Computed properties of Ca6Se3TeS2 (C2/m)

Ca6Se3TeS2 was modelled from Ca2SeTe (R-3m) by replacing 66.7% of the Te by S in an ordered pattern.

Method
We optimised the atoms and lattice with plane-wave r2SCAN in our DFT code, keeping the symmetry. We then ran the hybrid HSE06 (VASP) on the result. For comparison we relaxed it with PBEsol (our DFT code).

Computing times, on virtual CPUs of a shared AMD EPYC server
Method | k-points | One run
r2SCAN (our DFT code) | 4×4×4 | 2.1 min on 1 CPU
PBEsol (our DFT code) | 4×4×4 | 65 s on 1 CPU
mBJ (VASP) | 4×4×4 | not given
HSE06 (VASP) | 2×2×2 | not given
DD-RSH-CAM (VASP) | 2×2×2 | not given
One run is the wall time to compute the 12-atom cell from scratch, at fixed geometry with those k-points, plus any analysis of its bands, orbitals and charges, which differs between methods. One run of DD-RSH-CAM (VASP) leaves out the run for its permittivity.

Spin-orbit coupling is left out of the properties listed below, though the crystal holds Te. The formation energy's elemental references include the S8 molecule.

Structure
data_Ca6Se3TeS2
_symmetry_space_group_name_H-M 'C2/m'
_symmetry_Int_Tables_number 12
_cell_length_a 7.278
_cell_length_b 12.598
_cell_length_c 7.265
_cell_angle_alpha 90
_cell_angle_beta 109.55
_cell_angle_gamma 90
loop_
_atom_site_label
_atom_site_fract_x
_atom_site_fract_y
_atom_site_fract_z
Ca1 0.2585 0.1755 0.2484
Ca2 0.7327 0 0.2493
Se1 0 0.1638 0.5
Se2 0 0.5 0.5
S1 0 0.3332 0
Te1 0 0 0

Ca has 2 S at 2.91 to 2.92, 3 Se at 2.87 to 3.03 and 1 Te at 3.07 Å.

Properties
Property | r2SCAN | HSE06 | PBEsol
Band gap (eV) | 2.32 | 2.82 | 1.69
Formation energy (eV/atom) | −2.279 | n/a | −2.015
Volume per atom (Å³) | 26.15 | n/a | 25.25
Mean static permittivity | 11.8 | n/a | 12.7
Bulk modulus (GPa) | n/a | n/a | 52
Harmonic-mean hole mass (m_e) | 0.47 | n/a | 0.41

In r2SCAN the gap is indirect; the valence edge is mainly Se p and Te p; the conduction edge is mainly Ca d.

Stability
At 0 K, r2SCAN finds no imaginary vibration at the zone centre. Its r2SCAN energy of mixing from Ca2SeTe and Ca2SeS in the R-3m structure is +20 meV/atom.